Relaxed structures: La2Rh4ZnGa3

One point defect at a time was put into La2Rh4ZnGa3: Ga vacancy (4-fold site); Ga vacancy (5-fold site); Rh vacancy (site 2 of 3). The perfect cell has 30 atoms. Its lattice was held, and the atoms relaxed.

A neutral Ga vacancy (4-fold site) in La2Rh4ZnGa3 (P-4m2), 30-atom cell, relaxed in r2SCAN (doubtful: the cell's symmetry or starting geometry may have kept it from a lower structure):
{"group": "C222", "cell": {"a": 6.098, "b": 18.294, "c": 10.08}, "sites": [["Ga", "4h", 0, 0.3434, 0.5], ["Ga", "4k", 0.25, 0.25, 0.1231], ["Ga", "8l", 0.2492, 0.4175, 0.8683], ["La", "4k", 0.25, 0.25, 0.7532], ["La", "8l", 0.2441, 0.0816, 0.2486], ["Rh", "2a", 0, 0, 0], ["Rh", "2b", 0, 0.5, 0], ["Rh", "4g", 0, 0.1647, 0], ["Rh", "4g", 0, 0.3353, 0], ["Rh", "4k", 0.25, 0.25, 0.3763], ["Rh", "8l", 0.1849, 0.0602, 0.6121], ["Zn", "2c", 0, 0.5, 0.5], ["Zn", "4h", 0, 0.1658, 0.5]]}

A neutral Ga vacancy (4-fold site) in La2Rh4ZnGa3 (P-4m2), 30-atom cell, relaxed in PBEsol:
{"group": "C222", "cell": {"a": 6.028, "b": 18.083, "c": 10.079}, "sites": [["Ga", "4h", 0, 0.3431, 0.5], ["Ga", "4k", 0.25, 0.25, 0.121], ["Ga", "8l", 0.2495, 0.4185, 0.8631], ["La", "4k", 0.25, 0.25, 0.7544], ["La", "8l", 0.245, 0.0827, 0.2494], ["Rh", "2a", 0, 0, 0], ["Rh", "2b", 0, 0.5, 0], ["Rh", "4g", 0, 0.1629, 0], ["Rh", "4g", 0, 0.3371, 0], ["Rh", "4k", 0.25, 0.25, 0.3715], ["Rh", "8l", 0.1748, 0.0576, 0.6089], ["Zn", "2c", 0, 0.5, 0.5], ["Zn", "4h", 0, 0.1673, 0.5]]}

A neutral Ga vacancy (5-fold site) in La2Rh4ZnGa3 (P-4m2), 30-atom cell, relaxed in r2SCAN:
29
Lattice="4.312 4.312 0 -4.312 8.624 0 0 0 10.08" pbc="T T T"
Ga 2.156 4.312 1.065
Ga -2.15 4.316 1.192
Ga -2.162 8.62 1.192
La 0 2.156 2.303
La 0.12 6.382 2.429
La -0.12 10.866 2.429
Rh 2.156 4.312 3.693
Rh 2.181 8.542 3.742
Rh -2.181 8.706 3.742
Zn -2.156 6.468 4.976
Ga 0 8.624 4.984
Ga -0.025 0.114 5.085
Ga 0.025 4.198 5.085
Zn 1.839 2.192 5.195
Zn 2.473 6.432 5.195
Rh 0.091 6.446 6.242
Rh -0.091 10.802 6.242
Rh 0 2.156 7.603
La -2.101 4.286 7.636
La -2.211 8.65 7.636
La 2.156 4.312 7.67
Ga 0.032 6.447 8.824
Ga -0.032 10.801 8.824
Rh 0.025 0.16 9.891
Rh 1.995 2.126 9.894
Rh -0.025 4.152 9.891
Rh 2.317 6.498 9.894
Rh -2.156 6.468 10.022
Rh 0 8.624 10.03

A neutral Ga vacancy (5-fold site) in La2Rh4ZnGa3 (P-4m2), 30-atom cell, relaxed in PBEsol:
29
Lattice="4.2622 4.2622 0 -4.2622 8.5244 0 0 0 10.0786" pbc="T T T"
Ga 2.131 4.262 1.068
Ga -2.118 4.26 1.198
Ga -2.144 8.527 1.198
La 0 2.131 2.319
La 0.112 6.311 2.437
La -0.112 10.738 2.437
Rh 2.131 4.262 3.668
Rh 2.17 8.427 3.723
Rh -2.17 8.622 3.723
Zn -2.131 6.393 4.966
Ga 0 8.524 4.973
Ga -0.029 0.109 5.105
Ga 0.029 4.153 5.105
Zn 1.819 2.171 5.216
Zn 2.443 6.353 5.216
Rh 0.083 6.384 6.264
Rh -0.083 10.665 6.264
Rh 0 2.131 7.625
La -2.088 4.25 7.625
La -2.174 8.536 7.625
La 2.131 4.262 7.673
Ga 0.037 6.37 8.813
Ga -0.037 10.679 8.813
Rh 0.025 0.168 9.868
Rh 1.956 2.101 9.871
Rh -0.025 4.094 9.868
Rh 2.306 6.423 9.871
Rh -2.131 6.393 10.019
Rh 0 8.524 10.03

A neutral Rh vacancy (site 2 of 3) in La2Rh4ZnGa3 (P-4m2), 30-atom cell, relaxed in r2SCAN:
{"group": "C222", "cell": {"a": 6.098, "b": 18.294, "c": 10.08}, "sites": [["Ga", "2d", 0, 0, 0.5], ["Ga", "4h", 0, 0.3378, 0.5], ["Ga", "4k", 0.25, 0.25, 0.1299], ["Ga", "8l", 0.235, 0.4178, 0.8903], ["La", "4k", 0.25, 0.25, 0.7536], ["La", "8l", 0.2408, 0.0834, 0.24], ["Rh", "2a", 0, 0, 0], ["Rh", "4g", 0, 0.1666, 0], ["Rh", "4g", 0, 0.3279, 0], ["Rh", "4k", 0.25, 0.25, 0.3784], ["Rh", "8l", 0.2471, 0.4195, 0.6397], ["Zn", "2c", 0, 0.5, 0.5], ["Zn", "4h", 0, 0.1615, 0.5]]}

A neutral Rh vacancy (site 2 of 3) in La2Rh4ZnGa3 (P-4m2), 30-atom cell, relaxed in PBEsol:
{"group": "C222", "cell": {"a": 6.028, "b": 18.083, "c": 10.079}, "sites": [["Ga", "2d", 0, 0, 0.5], ["Ga", "4h", 0, 0.3393, 0.5], ["Ga", "4k", 0.25, 0.25, 0.1348], ["Ga", "8l", 0.2278, 0.4188, 0.8931], ["La", "4k", 0.25, 0.25, 0.7512], ["La", "8l", 0.2358, 0.0833, 0.2403], ["Rh", "2a", 0, 0, 0], ["Rh", "4g", 0, 0.1666, 0], ["Rh", "4g", 0, 0.3254, 0], ["Rh", "4k", 0.25, 0.25, 0.3804], ["Rh", "8l", 0.2467, 0.4201, 0.6438], ["Zn", "2c", 0, 0.5, 0.5], ["Zn", "4h", 0, 0.1599, 0.5]]}
